Relaxed structures: ZrBr2

In a sheet of ZrBr2, every Zr atom was replaced by Ti or Hf. Each began in the structure of ZrBr2, and the atoms and the in-plane lattice relaxed within its symmetry.

A sheet of TiBr2, relaxed in r2SCAN (VASP):
6
Lattice="3.4284 0 0 0 6.2018 0 0 0 16.8562" pbc="T T F"
Br 0 4.933 6.534
Br 1.714 1.816 6.999
Ti 1.714 5.537 8.406
Ti 0 3.212 8.45
Br 0 0.731 9.857
Br 1.714 3.815 10.323

A sheet of TiBr2, relaxed in LDA (GPAW):
6
Lattice="3.3228 0 0 0 6.0112 0 0 0 16.8562" pbc="T T F"
Br 0 4.745 6.564
Br 1.661 1.725 7.009
Ti 1.661 5.397 8.392
Ti 0 3.083 8.464
Br 0 0.743 9.847
Br 1.661 3.735 10.292

A sheet of HfBr2, relaxed in r2SCAN (VASP) (doubtful):
6
Lattice="3.4216 0 0 0 6.3896 0 0 0 17.0247" pbc="T T F"
Br 0 5.02 6.441
Br 1.711 1.788 6.98
Hf 1.711 5.726 8.461
Hf 0 3.288 8.564
Br 0 0.835 10.045
Br 1.711 3.993 10.584

A sheet of HfBr2, relaxed in PBEsol (VASP):
6
Lattice="3.3735 0 0 0 6.2936 0 0 0 17.0247" pbc="T T F"
Br 0 4.922 6.469
Br 1.687 1.756 6.969
Hf 1.687 5.665 8.457
Hf 0 3.213 8.568
Br 0 0.829 10.056
Br 1.687 3.956 10.555

A sheet of HfBr2, relaxed in LDA (GPAW):
6
Lattice="3.3467 0 0 0 6.2289 0 0 0 17.0247" pbc="T T F"
Br 0 4.871 6.488
Br 1.673 1.737 6.973
Hf 1.673 5.615 8.458
Hf 0 3.172 8.567
Br 0 0.821 10.052
Br 1.673 3.916 10.537

A sheet of TiBr2, held on the lattice of ZrBr2, relaxed in r2SCAN (VASP):
6
Lattice="3.491 0 0 0 6.4856 0 0 0 17.1834" pbc="T T F"
Br 0 5.217 6.734
Br 1.746 1.982 7.189
Ti 0 3.403 8.579
Ti 1.746 5.746 8.604
Br 0 0.681 9.994
Br 1.746 3.931 10.449

A sheet of TiBr2, held on the lattice of ZrBr2, relaxed in PBEsol (VASP):
6
Lattice="3.4329 0 0 0 6.3753 0 0 0 17.1834" pbc="T T F"
Br 0 5.072 6.75
Br 1.716 1.892 7.207
Ti 0 3.31 8.604
Ti 1.716 5.683 8.579
Br 0 0.726 9.976
Br 1.716 3.921 10.433

A sheet of TiBr2, held on the lattice of ZrBr2, relaxed in LDA (GPAW):
6
Lattice="3.397 0 0 0 6.2944 0 0 0 17.1834" pbc="T T F"
Br 0 4.997 6.765
Br 1.699 1.848 7.219
Ti 0 3.256 8.61
Ti 1.699 5.623 8.574
Br 0 0.737 9.965
Br 1.699 3.882 10.418
